TiMoS2Se2 (Pm)

This crystal was built from WMoS2Se2 (Pm; itself made from MoSe2 by substitution) by replacing W by Ti.

Method
PBE+D3(BJ): plane-wave DFT (VASP), gave the structure

Computing times, on virtual CPUs of a shared server
Method | k-points | One run
PBE+D3(BJ) (VASP) | 7×11×6 | 3.5 min on 1 CPU
r2SCAN (VASP) | 7×11×6 | 5.2 min on 2 CPUs
HSE06 (VASP) | 4×6×3 | 8.3 min on 16 CPUs
One run is the wall time to compute the 6-atom cell from scratch, at fixed geometry with those k-points, plus any analysis of its bands, orbitals and charges, which differs between methods.

The density of states is a broadened average over interpolated bands, and can be 20% or more from the value at the Fermi level itself. The formation energy's elemental references include the S8 molecule.

Structure
The crystal is monoclinic (Pm). Its primitive cell in POSCAR format:
TiMoS2Se2
1.0
5.7397 0 -0.0249
0 3.2589 0
-1.9471 0 5.9884
S Se Mo Ti
2 2 1 1
Direct
0.4169 0 0.2546
0.2438 0 0.7455
0.9305 0.5 0.277
0.7389 0.5 0.7233
0.1749 0.5 0.9996
0.6622 0 0.002

Properties
Method | Formation energy (eV/atom) | Volume per atom (Å³) | Density of states at E_F (states/eV per atom)
PBE+D3(BJ) | −0.915 | 18.64 | 0.60

It has no band gap in PBE+D3(BJ), and the states at the Fermi level are mainly Mo d and Ti d.